Relaxed structures: SiH8

Hydrostatic pressure was applied to SiH8. The atoms and the lattice relaxed at each pressure.

SiH8 (I-4m2), relaxed in HSE06+D3 (VASP):
{"group": "I-4m2", "cell": {"a": 5.363, "c": 7.445}, "sites": [["H", "4e", 0, 0, 0.45], ["H", "4f", 0, 0.5, 0.1999], ["H", "8i", 0, 0.2258, 0.8852], ["Si", "2a", 0, 0, 0]]}

SiH8 (I-4m2), relaxed in rev-vdW-DF2 (VASP):
{"group": "I-4m2", "cell": {"a": 5.397, "c": 7.401}, "sites": [["H", "4e", 0, 0, 0.4492], ["H", "4f", 0, 0.5, 0.1992], ["H", "8i", 0, 0.226, 0.8837], ["Si", "2a", 0, 0, 0]]}

SiH8 (I-4m2), relaxed in r2SCAN+D3(BJ) (VASP):
{"group": "I-4m2", "cell": {"a": 5.237, "c": 7.251}, "sites": [["H", "4e", 0, 0, 0.4487], ["H", "4f", 0, 0.5, 0.1987], ["H", "8i", 0, 0.2309, 0.8823], ["Si", "2a", 0, 0, 0]]}

SiH8 (I-4m2), relaxed in LDA (GPAW):
{"group": "I-4m2", "cell": {"a": 4.721, "c": 6.482}, "sites": [["H", "4e", 0, 0, 0.4402], ["H", "4f", 0, 0.5, 0.1899], ["H", "8i", 0, 0.2599, 0.8669], ["Si", "2a", 0, 0, 0]]}

SiH8 (I-4m2), relaxed in vdW-DF-C09 (SIESTA):
{"group": "I-4m2", "cell": {"a": 5.364, "c": 7.311}, "sites": [["H", "4e", 0, 0, 0.4459], ["H", "4f", 0, 0.5, 0.1958], ["H", "8i", 0, 0.2316, 0.8802], ["Si", "2a", 0, 0, 0]]}

SiH8 (I-4m2), at 0.5 GPa, relaxed in HSE06+D3 (VASP):
{"group": "I-4m2", "cell": {"a": 5.165, "c": 7.173}, "sites": [["H", "4e", 0, 0, 0.4481], ["H", "4f", 0, 0.5, 0.198], ["H", "8i", 0, 0.2343, 0.881], ["Si", "2a", 0, 0, 0]]}

SiH8 (I-4m2), at 0.5 GPa, relaxed in rev-vdW-DF2 (VASP):
{"group": "I-4m2", "cell": {"a": 5.162, "c": 7.12}, "sites": [["H", "4e", 0, 0, 0.4472], ["H", "4f", 0, 0.5, 0.1971], ["H", "8i", 0, 0.2362, 0.8792], ["Si", "2a", 0, 0, 0]]}

SiH8 (I-4m2), at 0.5 GPa, relaxed in r2SCAN+D3(BJ) (VASP):
{"group": "I-4m2", "cell": {"a": 5.055, "c": 7.025}, "sites": [["H", "4e", 0, 0, 0.4471], ["H", "4f", 0, 0.5, 0.197], ["H", "8i", 0, 0.2391, 0.8786], ["Si", "2a", 0, 0, 0]]}

SiH8 (I-4m2), at 0.5 GPa, relaxed in LDA (GPAW):
{"group": "I-4m2", "cell": {"a": 4.66, "c": 6.409}, "sites": [["H", "4e", 0, 0, 0.4395], ["H", "4f", 0, 0.5, 0.1892], ["H", "8i", 0, 0.2632, 0.8655], ["Si", "2a", 0, 0, 0]]}

SiH8 (I-4m2), at 0.5 GPa, relaxed in vdW-DF-C09 (SIESTA):
{"group": "I-4m2", "cell": {"a": 5.139, "c": 6.952}, "sites": [["H", "4e", 0, 0, 0.4431], ["H", "4f", 0, 0.5, 0.1931], ["H", "8i", 0, 0.2415, 0.8742], ["Si", "2a", 0, 0, 0]]}

SiH8 (I-4m2), at 1 GPa, relaxed in HSE06+D3 (VASP):
{"group": "I-4m2", "cell": {"a": 5.046, "c": 7.0}, "sites": [["H", "4e", 0, 0, 0.4468], ["H", "4f", 0, 0.5, 0.1967], ["H", "8i", 0, 0.2397, 0.8782], ["Si", "2a", 0, 0, 0]]}

SiH8 (I-4m2), at 1 GPa, relaxed in rev-vdW-DF2 (VASP):
{"group": "I-4m2", "cell": {"a": 5.025, "c": 6.957}, "sites": [["H", "4e", 0, 0, 0.446], ["H", "4f", 0, 0.5, 0.1959], ["H", "8i", 0, 0.2425, 0.8765], ["Si", "2a", 0, 0, 0]]}

SiH8 (I-4m2), at 1 GPa, relaxed in r2SCAN+D3(BJ) (VASP):
{"group": "I-4m2", "cell": {"a": 4.944, "c": 6.882}, "sites": [["H", "4e", 0, 0, 0.446], ["H", "4f", 0, 0.5, 0.1959], ["H", "8i", 0, 0.2443, 0.8762], ["Si", "2a", 0, 0, 0]]}

SiH8 (I-4m2), at 1 GPa, relaxed in LDA (GPAW):
{"group": "I-4m2", "cell": {"a": 4.608, "c": 6.348}, "sites": [["H", "4e", 0, 0, 0.4389], ["H", "4f", 0, 0.5, 0.1885], ["H", "8i", 0, 0.266, 0.8643], ["Si", "2a", 0, 0, 0]]}

SiH8 (I-4m2), at 1 GPa, relaxed in vdW-DF-C09 (SIESTA):
{"group": "I-4m2", "cell": {"a": 4.988, "c": 6.775}, "sites": [["H", "4e", 0, 0, 0.4417], ["H", "4f", 0, 0.5, 0.1916], ["H", "8i", 0, 0.2488, 0.8711], ["Si", "2a", 0, 0, 0]]}

SiH8 (I-4m2), at 2 GPa, relaxed in HSE06+D3 (VASP):
{"group": "I-4m2", "cell": {"a": 4.879, "c": 6.76}, "sites": [["H", "4e", 0, 0, 0.445], ["H", "4f", 0, 0.5, 0.1948], ["H", "8i", 0, 0.2477, 0.8741], ["Si", "2a", 0, 0, 0]]}

SiH8 (I-4m2), at 2 GPa, relaxed in rev-vdW-DF2 (VASP):
{"group": "I-4m2", "cell": {"a": 4.855, "c": 6.738}, "sites": [["H", "4e", 0, 0, 0.4443], ["H", "4f", 0, 0.5, 0.1941], ["H", "8i", 0, 0.2508, 0.8728], ["Si", "2a", 0, 0, 0]]}

SiH8 (I-4m2), at 2 GPa, relaxed in r2SCAN+D3(BJ) (VASP):
{"group": "I-4m2", "cell": {"a": 4.798, "c": 6.687}, "sites": [["H", "4e", 0, 0, 0.4445], ["H", "4f", 0, 0.5, 0.1943], ["H", "8i", 0, 0.2515, 0.8729], ["Si", "2a", 0, 0, 0]]}

SiH8 (I-4m2), at 2 GPa, relaxed in LDA (GPAW):
{"group": "I-4m2", "cell": {"a": 4.53, "c": 6.247}, "sites": [["H", "4e", 0, 0, 0.4379], ["H", "4f", 0, 0.5, 0.1875], ["H", "8i", 0, 0.2704, 0.8623], ["Si", "2a", 0, 0, 0]]}

SiH8 (I-4m2), at 2 GPa, relaxed in vdW-DF-C09 (SIESTA):
{"group": "I-4m2", "cell": {"a": 4.799, "c": 6.577}, "sites": [["H", "4e", 0, 0, 0.4399], ["H", "4f", 0, 0.5, 0.1898], ["H", "8i", 0, 0.2583, 0.8676], ["Si", "2a", 0, 0, 0]]}
